Computed properties of Ca2FeO3 (Immm)

This crystal was built from Ca2CuO3 (Immm) by replacing Cu by Fe.

We optimised the atoms and lattice with plane-wave PBEsol in VASP, keeping the symmetry. We then ran vdW-DF2 (VASP) on the result. For comparison we relaxed it with the machine-learned potential PET-OMat-S.

Computing times, on virtual CPUs of a shared Intel Xeon server
Method | k-points | One run
PBEsol (VASP) | 12×12×12 | 3.1 min on 6 CPUs
vdW-DF2 (VASP) | 12×12×12 | 8.7 min on 2 CPUs
PET-OMat-S | n/a | under 1 s on 1 CPU
One run is the wall time to compute the 6-atom cell from scratch, at fixed geometry with those k-points, plus any analysis of its bands, orbitals and charges, which differs between methods.

PBEsol often misses the gap of magnetic compounds like this one. vdW-DF2 is the second nonlocal van der Waals functional, made for molecules. The density of states is a broadened average over interpolated bands, and can be 20% or more from the value at the Fermi level itself. Bulk Ca2FeO3 was computed with parallel spins. At its relaxed geometry under PBEsol, one antiparallel start ends about 275 meV per magnetic atom higher, and no other order was tried.

The crystal is orthorhombic, Immm (No. 71), with a = 3.271 Å, b = 3.699 Å, c = 12.021 Å. Its sites are O 2d (0, 1/2, 0), 4i (0, 0, 0.1594); Ca 4i (0, 0, 0.3518); Fe 2a (0, 0, 0).

Property | Method and value
Formation energy (eV/atom) | PBEsol gives −2.415
Spin moment per atom (μB) | PBEsol gives 0.42, vdW-DF2 gives 0.33
Volume per atom (Å³) | PBEsol gives 12.12, PET-OMat-S gives 13.28
Bulk modulus (GPa) | PET-OMat-S gives 87
Density of states at E_F (states/eV per atom) | PBEsol gives 0.50, vdW-DF2 gives 0.38

It has no band gap in PBEsol, and the states at the Fermi level are mainly Fe d. PBEsol+DMFT in the program w2dynamics has no result, as its Monte Carlo chains stayed in different states.

At 0 K, PET-OMat-S finds no imaginary vibration in a supercell of 24 atoms.